Relaxed structures: HfGeO4

In HfGeO4, a fraction x of the Ge atoms was replaced by Sn. Every composition used one cell of 12 atoms with 2 of these sites, and the atoms and the lattice relaxed.

Hf2SnGeO8 (Immm), relaxed in LDA (VASP):
{"group": "Immm", "cell": {"a": 6.204, "b": 6.604, "c": 6.647}, "sites": [["Ge", "2d", 0, 0.5, 0], ["Hf", "4e", 0.2493, 0, 0], ["O", "4g", 0, 0.2052, 0], ["O", "4h", 0, 0.3029, 0.5], ["O", "8m", 0.2313, 0.5, 0.1892], ["Sn", "2c", 0, 0, 0.5]]}
